Trigonal Sc3NO3 from first principles

This crystal was derived from Al3NO3 (R-3m) by replacing Al by Sc.

The geometry is from PBEsol (Quantum ESPRESSO, 40 Ry cutoff) under symmetry constraints. Single-point runs followed with r2SCAN (VASP). Values from the machine-learned potential MACE-MPA-0 follow a separate relaxation.

Computing times, on virtual CPUs of a shared server
Method | k-points | One run
PBEsol (Quantum ESPRESSO) | 7×7×7 | 2.5 min on 6 CPUs
r2SCAN (VASP) | 7×7×7 | not given
MACE-MPA-0 | n/a | under 1 s on 1 CPU
One run is the wall time to compute the 14-atom cell from scratch, at fixed geometry with those k-points, plus any analysis of its bands, orbitals and charges, which differs between methods.

The crystal is trigonal (R-3m). Its primitive cell in POSCAR format:
Sc3NO3
1.0
-5.0834 -1.8041 3.1248
-5.0834 3.6082 0
-5.0834 -1.8041 -3.1248
N O Sc
2 6 6
Direct
0.7425 0.7425 0.7425
0.2575 0.2575 0.2575
0.739 0.2765 0.739
0.2765 0.739 0.739
0.739 0.739 0.2765
0.261 0.7235 0.261
0.7235 0.261 0.261
0.261 0.261 0.7235
0.1275 0.1275 0.1275
0.8725 0.8725 0.8725
0.5 0.5 0.5
0.5 0 0.5
0 0.5 0.5
0.5 0.5 0

At 0 K, MACE-MPA-0 finds no imaginary vibration at the zone centre.

Property | Method and value
Band gap (eV) | PBEsol gives 1.85, r2SCAN gives 2.32
Formation energy (eV/atom) | PBEsol gives −3.090, MACE-MPA-0 gives −3.078
Volume per atom (Å³) | PBEsol gives 12.28, MACE-MPA-0 gives 12.59
Bulk modulus (GPa) | MACE-MPA-0 gives 155
Harmonic-mean electron mass (m_e) | PBEsol gives 0.624
Harmonic-mean hole mass (m_e) | PBEsol gives 0.80

In PBEsol the gap is direct; the valence edge is mainly N p; the conduction edge is mainly Sc d.